Relaxed structures: NiAu2

The Ni and Au atoms of NiAu2 were arranged in different patterns on the sites that they share. All patterns used one cell of 6 atoms, and the atoms and the lattice relaxed.

NiAu2 (I4/mmm), relaxed in r2SCAN (VASP) (doubtful: two programs disagree under PBEsol):
{"group": "I4/mmm", "cell": {"a": 2.901, "c": 10.821}, "sites": [["Au", "4e", 0, 0, 0.3469], ["Ni", "2a", 0, 0, 0]]}

NiAu2 (started in I4/mmm), relaxed in TM (VASP):
{"group": "Fmmm", "cell": {"a": 4.048, "b": 4.05, "c": 10.846}, "sites": [["Au", "8i", 0, 0, 0.3457], ["Ni", "4a", 0, 0, 0]]}

NiAu2 (started in I4/mmm), relaxed in SCAN (VASP):
{"group": "Fmmm", "cell": {"a": 4.068, "b": 4.075, "c": 10.683}, "sites": [["Au", "8i", 0, 0, 0.3467], ["Ni", "4a", 0, 0, 0]]}

NiAu2 (Cmmm), Cmmm order, relaxed in PBEsol (VASP) (doubtful: it relaxed to a cell whose proportions differ from the given one's by over 8%):
{"group": "Cmmm", "cell": {"a": 3.979, "b": 11.91, "c": 3.759}, "sites": [["Au", "2a", 0, 0, 0], ["Au", "2c", 0, 0.5, 0.5], ["Au", "4j", 0, 0.1724, 0.5], ["Ni", "4i", 0, 0.3291, 0]]}

NiAu2 (Cmmm), Cmmm order, relaxed in SCAN (VASP):
{"group": "Cmmm", "cell": {"a": 4.105, "b": 12.204, "c": 3.555}, "sites": [["Au", "2a", 0, 0, 0], ["Au", "2c", 0, 0.5, 0.5], ["Au", "4j", 0, 0.1751, 0.5], ["Ni", "4i", 0, 0.3327, 0]]}

NiAu2 (Cmcm), relaxed in PBEsol (VASP) (doubtful: two programs disagree under PBEsol):
{"group": "Cmcm", "cell": {"a": 3.734, "b": 11.896, "c": 4.008}, "sites": [["Au", "4c", 0, 0.254, 0.75], ["Au", "4c", 0, 0.4224, 0.25], ["Ni", "4c", 0, 0.0794, 0.25]]}

NiAu2 (Cmcm), relaxed in TM (VASP):
{"group": "Cmcm", "cell": {"a": 3.739, "b": 11.907, "c": 4.014}, "sites": [["Au", "4c", 0, 0.0777, 0.25], ["Au", "4c", 0, 0.2461, 0.75], ["Ni", "4c", 0, 0.4205, 0.25]]}

NiAu2 (Cmcm), relaxed in SCAN (VASP):
{"group": "Cmcm", "cell": {"a": 3.625, "b": 12.059, "c": 4.062}, "sites": [["Au", "4c", 0, 0.2564, 0.75], ["Au", "4c", 0, 0.4233, 0.25], ["Ni", "4c", 0, 0.0797, 0.25]]}
